Relaxed structures: BaF2

One point defect at a time was put into BaF2: Ba interstitial; H interstitial; He interstitial. The perfect cell has 24 atoms. Its lattice was held, and the atoms relaxed.

BaF2 (Fm-3m), relaxed in r2SCAN+D4 (our DFT code):
{"group": "Fm-3m", "cell": {"a": 6.182}, "sites": [["Ba", "4a", 0, 0, 0], ["F", "8c", 0.25, 0.25, 0.25]]}

A neutral Ba interstitial in BaF2 (Fm-3m), 24-atom cell, relaxed in HSE06 (our DFT code):
{"group": "Fm-3m", "cell": {"a": 12.414}, "sites": [["Ba", "4a", 0, 0, 0], ["Ba", "8c", 0.25, 0.25, 0.25], ["Ba", "24e", 0, 0, 0.2754], ["F", "32f", 0.1216, 0.1216, 0.1216], ["F", "32f", 0.1329, 0.1329, 0.3671]]}

A neutral Ba interstitial in BaF2 (Fm-3m), 24-atom cell, relaxed in PBEsol (our DFT code):
{"group": "Fm-3m", "cell": {"a": 12.275}, "sites": [["Ba", "4b", 0, 0, 0.5], ["Ba", "8c", 0.25, 0.25, 0.25], ["Ba", "24e", 0, 0, 0.2262], ["F", "32f", 0.1223, 0.1223, 0.3777], ["F", "32f", 0.1324, 0.1324, 0.1324]]}

A neutral Ba interstitial in BaF2 (Fm-3m), 24-atom cell, relaxed in r2SCAN (our DFT code):
{"group": "Fm-3m", "cell": {"a": 12.388}, "sites": [["Ba", "4a", 0, 0, 0], ["Ba", "8c", 0.25, 0.25, 0.25], ["Ba", "24e", 0, 0, 0.2743], ["F", "32f", 0.1221, 0.1221, 0.1221], ["F", "32f", 0.1326, 0.1326, 0.3674]]}

A neutral Ba interstitial in BaF2 (Fm-3m), 24-atom cell, relaxed in r2SCAN+D4 (our DFT code):
{"group": "Fm-3m", "cell": {"a": 12.364}, "sites": [["Ba", "4a", 0, 0, 0], ["Ba", "8c", 0.25, 0.25, 0.25], ["Ba", "24e", 0, 0, 0.2742], ["F", "32f", 0.1222, 0.1222, 0.1222], ["F", "32f", 0.1326, 0.1326, 0.3674]]}

A neutral H interstitial in BaF2 (Fm-3m), 24-atom cell, spin-polarized, relaxed in HSE06 (our DFT code):
{"group": "Fm-3m", "cell": {"a": 12.414}, "sites": [["Ba", "8c", 0.25, 0.25, 0.25], ["Ba", "24e", 0, 0, 0.2503], ["F", "32f", 0.1248, 0.1248, 0.3752], ["F", "32f", 0.1256, 0.1256, 0.1256], ["H", "4a", 0, 0, 0]]}

A neutral H interstitial in BaF2 (Fm-3m), 24-atom cell, spin-polarized, relaxed in PBEsol (our DFT code):
{"group": "Fm-3m", "cell": {"a": 12.275}, "sites": [["Ba", "8c", 0.25, 0.25, 0.25], ["Ba", "24e", 0, 0, 0.2499], ["F", "32f", 0.1249, 0.1249, 0.1249], ["F", "32f", 0.1255, 0.1255, 0.3745], ["H", "4b", 0, 0, 0.5]]}

A neutral H interstitial in BaF2 (Fm-3m), 24-atom cell, spin-polarized, relaxed in r2SCAN (our DFT code):
{"group": "Fm-3m", "cell": {"a": 12.388}, "sites": [["Ba", "8c", 0.25, 0.25, 0.25], ["Ba", "24e", 0, 0, 0.2502], ["F", "32f", 0.1249, 0.1249, 0.3751], ["F", "32f", 0.1255, 0.1255, 0.1255], ["H", "4a", 0, 0, 0]]}

A neutral H interstitial in BaF2 (Fm-3m), 24-atom cell, spin-polarized, relaxed in r2SCAN+D4 (our DFT code):
{"group": "Fm-3m", "cell": {"a": 12.364}, "sites": [["Ba", "8c", 0.25, 0.25, 0.25], ["Ba", "24e", 0, 0, 0.2505], ["F", "32f", 0.1248, 0.1248, 0.3752], ["F", "32f", 0.1256, 0.1256, 0.1256], ["H", "4a", 0, 0, 0]]}

A neutral H interstitial in BaF2 (Fm-3m), 24-atom cell, spin-polarized, relaxed in LDA (SIESTA):
{"group": "Fm-3m", "cell": {"a": 12.11}, "sites": [["Ba", "8c", 0.25, 0.25, 0.25], ["Ba", "24e", 0, 0, 0.2502], ["F", "32f", 0.125, 0.125, 0.375], ["F", "32f", 0.1253, 0.1253, 0.1253], ["H", "4a", 0, 0, 0]]}

A neutral He interstitial in BaF2 (Fm-3m), 24-atom cell, relaxed in HSE06 (our DFT code):
{"group": "Fm-3m", "cell": {"a": 12.414}, "sites": [["Ba", "8c", 0.25, 0.25, 0.25], ["Ba", "24e", 0, 0, 0.2504], ["F", "32f", 0.1247, 0.1247, 0.3753], ["F", "32f", 0.1256, 0.1256, 0.1256], ["He", "4a", 0, 0, 0]]}

A neutral He interstitial in BaF2 (Fm-3m), 24-atom cell, relaxed in PBEsol (our DFT code):
{"group": "Fm-3m", "cell": {"a": 12.275}, "sites": [["Ba", "8c", 0.25, 0.25, 0.25], ["Ba", "24e", 0, 0, 0.2496], ["F", "32f", 0.1247, 0.1247, 0.1247], ["F", "32f", 0.1256, 0.1256, 0.3744], ["He", "4b", 0, 0, 0.5]]}

A neutral He interstitial in BaF2 (Fm-3m), 24-atom cell, relaxed in r2SCAN (our DFT code):
{"group": "Fm-3m", "cell": {"a": 12.388}, "sites": [["Ba", "8c", 0.25, 0.25, 0.25], ["Ba", "24e", 0, 0, 0.2503], ["F", "32f", 0.1247, 0.1247, 0.3753], ["F", "32f", 0.1255, 0.1255, 0.1255], ["He", "4a", 0, 0, 0]]}

A neutral He interstitial in BaF2 (Fm-3m), 24-atom cell, relaxed in r2SCAN+D4 (our DFT code):
{"group": "Fm-3m", "cell": {"a": 12.364}, "sites": [["Ba", "8c", 0.25, 0.25, 0.25], ["Ba", "24e", 0, 0, 0.2503], ["F", "32f", 0.1247, 0.1247, 0.3753], ["F", "32f", 0.1255, 0.1255, 0.1255], ["He", "4a", 0, 0, 0]]}
